Relaxed structures: UPt4B

The amount of Cu in UPt4B was varied, by putting it in place of one Pt atom (next to 2 B) in cells of 36 and 12 atoms. In each cell the atoms and the lattice relaxed.

UPt4B (P6/mmm), spin-polarized, relaxed in r2SCAN (VASP):
{"group": "P6/mmm", "cell": {"a": 5.417, "c": 7.702}, "sites": [["B", "2d", "1/3", "2/3", 0.5], ["Pt", "2c", "1/3", "2/3", 0], ["Pt", "6i", 0, 0.5, 0.2992], ["U", "1a", 0, 0, 0], ["U", "1b", 0, 0, 0.5]]}

Cu substituting for Pt (next to 2 B) in UPt4B (P6/mmm), 12.5% Cu, spin-polarized, relaxed in PBEsol (our DFT code):
12
Lattice="5.3712 0 0 -2.6856 4.5604 0 0 0 7.589" pbc="T T T"
Pt -1.343 2.28 2.222
Pt 1.343 2.28 2.222
Pt 2.686 0 2.338
U 0 0 3.769
B 2.686 1.518 3.821
B 0 3.042 3.821
Pt -1.343 2.28 5.321
Pt 1.343 2.28 5.321
Cu 2.686 0 5.408
U 0 0 7.55
Pt 2.686 1.469 7.562
Pt 0 3.091 7.562

Cu substituting for Pt (next to 2 B) in UPt4B (P6/mmm), 12.5% Cu, spin-polarized, relaxed in r2SCAN (VASP) (doubtful):
12
Lattice="5.4726 0 0 -2.7363 4.6368 0 0 0 7.5963" pbc="T T T"
U 0 0 0.012
Pt -1.368 2.318 2.233
Pt 1.368 2.318 2.233
Pt 2.736 0 2.362
U 0 0 3.783
B 2.736 1.556 3.81
B 0 3.08 3.81
Pt -1.368 2.318 5.299
Pt 1.368 2.318 5.299
Cu 2.736 0 5.412
Pt 2.736 1.482 7.561
Pt 0 3.155 7.561
